Tetragonal CoPt3Al2 from first principles

CoPt3Al2 was derived from CoNi3Al2 (P4mm; itself made from Al by substitution) by replacing Ni by Pt.

How was it computed?
VASP relaxed the cell in PBEsol, with PBE PAW potentials (Al, Co, Pt), a 500 eV cutoff, Gaussian smearing of 0.1 eV. That geometry also served for r2SCAN (VASP). A copy was also relaxed with the machine-learned potential MACE-MPA-0.

Computing times, on virtual CPUs of a shared Intel Xeon server
Method | k-points | One run
PBEsol (VASP) | 12×12×4 | 2.6 min on 2 CPUs
r2SCAN (VASP) | 12×12×4 | 9.6 min on 4 CPUs
MACE-MPA-0 | n/a | under 1 s on 1 CPU
One run is the wall time to compute the 6-atom cell from scratch, at fixed geometry with those k-points, plus any analysis of its bands, orbitals and charges, which differs between methods.

Bulk CoPt3Al2 was computed with parallel spins. At its relaxed geometry under PBEsol, the lower of two antiparallel starts ends within 15 meV per magnetic atom, so the true order is left open.

Where are the atoms?
The crystal is tetragonal (P4mm). Its primitive cell in POSCAR format:
CoPt3Al2
1.0
2.8207 0 0
0 2.8207 0
0 0 10.224
Al Co Pt
2 1 3
Direct
0.5 0.5 0.175
0 0 0.6489
0.5 0.5 0.5135
0 0 0.015
0 0 0.3402
0.5 0.5 0.8074

What does the calculation predict?
Method | Formation energy (eV/atom) | Spin moment per atom (μB) | Volume per atom (Å³) | Bulk modulus (GPa)
PBEsol | −0.644 | 0.09 | 13.56 | n/a
MACE-MPA-0 | −0.658 | n/a | 14.04 | 173
r2SCAN | n/a | 0.22 | n/a | n/a

It has no band gap in PBEsol, and the states at the Fermi level are mainly Co d and Pt d. With 17×17×6 k-points in place of 12×12×4, PBEsol gives a spin moment per atom of 0.13 μB. The force field EAM has no result, as it relaxes the parent to another structure.

What is known of its stability?
At 0 K, MACE-MPA-0 finds no imaginary vibration in a supercell of 24 atoms.